Relaxed structures: MgGeN2

In MgGeN2, every N atom was replaced by P or As. Each began in the structure of MgGeN2, and the atoms and the lattice relaxed within its symmetry.

MgGeP2 (I-42d), relaxed in PBEsol (VASP):
{"group": "I-42d", "cell": {"a": 5.768, "c": 10.542}, "sites": [["Ge", "4b", 0, 0, 0.5], ["Mg", "4a", 0, 0, 0], ["P", "8d", 0.2198, 0.75, 0.625]]}
